Relaxed structures: HfS2

A uniaxial stress strained HfS2 along [11-20]. Positive strain is tensile. The atoms and the rest of the lattice relaxed, so that the only stress is the imposed one.

HfS2 (P-3m1), -1% uniaxial strain along [11-20], relaxed in PBE+D3(BJ) (VASP):
{"group": "C2/m", "cell": {"a": 6.244, "b": 3.562, "c": 5.764, "beta": 90.19}, "sites": [["Hf", "2a", 0, 0, 0], ["S", "4i", 0.1668, 0.5, 0.7466]]}

HfS2 (P-3m1), +1% uniaxial strain along [11-20], relaxed in PBE+D3(BJ) (VASP):
{"group": "C2/m", "cell": {"a": 6.221, "b": 3.634, "c": 5.746, "beta": 90.2}, "sites": [["Hf", "2a", 0, 0, 0], ["S", "4i", 0.1666, 0.5, 0.2519]]}

HfS2 (P-3m1), +2% uniaxial strain along [11-20], relaxed in PBE+D3(BJ) (VASP):
{"group": "C2/m", "cell": {"a": 6.209, "b": 3.67, "c": 5.737, "beta": 90.41}, "sites": [["Hf", "2a", 0, 0, 0], ["S", "4i", 0.1665, 0.5, 0.2512]]}

HfS2 (P-3m1), +2% uniaxial strain along [11-20], other dimensions held, relaxed in PBE+D3(BJ) (VASP):
{"group": "C2/m", "cell": {"a": 6.233, "b": 3.67, "c": 5.755, "beta": 90.0}, "sites": [["Hf", "2a", 0, 0, 0], ["S", "4i", 0.1652, 0.5, 0.7501]]}
